Crystal record: Fe5PdNi6 (Immm)

Fe5PdNi6 was modelled from Fe5PtNi6 (Immm) by replacing Pt by Pd.

We optimised the atoms and lattice with plane-wave PBEsol in VASP, keeping the symmetry. We then ran TM (VASP) and all-electron LDA (VWN) (FLEUR) on the result. For comparison we relaxed it with the machine-learned potential SevenNet-l3i5.

Computing times, on virtual CPUs of a shared Intel Xeon server
Method | k-points | One run
PBEsol (VASP) | 10×10×10 | not given
LDA (VWN) (FLEUR) | 10×10×10 | 36 min on 8 CPUs
TM (VASP) | 10×10×10 | not given
SevenNet-l3i5 | n/a | 1.1 s on 1 CPU
One run is the wall time to compute the 12-atom cell from scratch, at fixed geometry with those k-points, plus any analysis of its bands, orbitals and charges, which differs between methods.

TM is Tao and Mo's meta-GGA, which comes from an expansion of the density matrix. The density of states is a broadened average over interpolated bands, and can be 20% or more from the value at the Fermi level itself. The spins were started parallel, and another order may lie lower.

The crystal is orthorhombic (Immm). Its primitive cell in POSCAR format:
Fe5PdNi6
1.0
3.5264 0 0
-1.7632 3.56 5.321
1.7632 -3.56 5.321
Fe Ni Pd
5 6 1
Direct
0 0 0
0 0.3273 0.3273
0 0.6727 0.6727
0.5 0.1653 0.1653
0.5 0.8347 0.8347
0.2589 0.7589 0.2411
0.7411 0.2411 0.7589
0.2472 0.4153 0.9209
0.7528 0.5847 0.0791
0.7528 0.9209 0.4153
0.2472 0.0791 0.5847
0.5 0.5 0.5

Formation energy (eV/atom): PBEsol gives −0.041, SevenNet-l3i5 gives −0.087
Spin moment per atom (μB): PBEsol gives 1.45, TM gives 1.50, LDA (VWN) gives 1.42
Volume per atom (Å³): PBEsol gives 11.13, SevenNet-l3i5 gives 11.59
Bulk modulus (GPa): SevenNet-l3i5 gives 192
Density of states within 0.4 eV of E_F (states/eV per atom): PBEsol gives 0.84, TM gives 0.70, LDA (VWN) gives 0.93

It has no band gap in PBEsol, and the states at the Fermi level are mainly Fe d and Ni d. The force field EAM disagrees on the bulk modulus, giving 143 GPa. r2SCAN in the program GPAW has no result, as it didn't converge within the allowed steps.

At 0 K, SevenNet-l3i5 finds no imaginary vibration in a supercell of 24 atoms.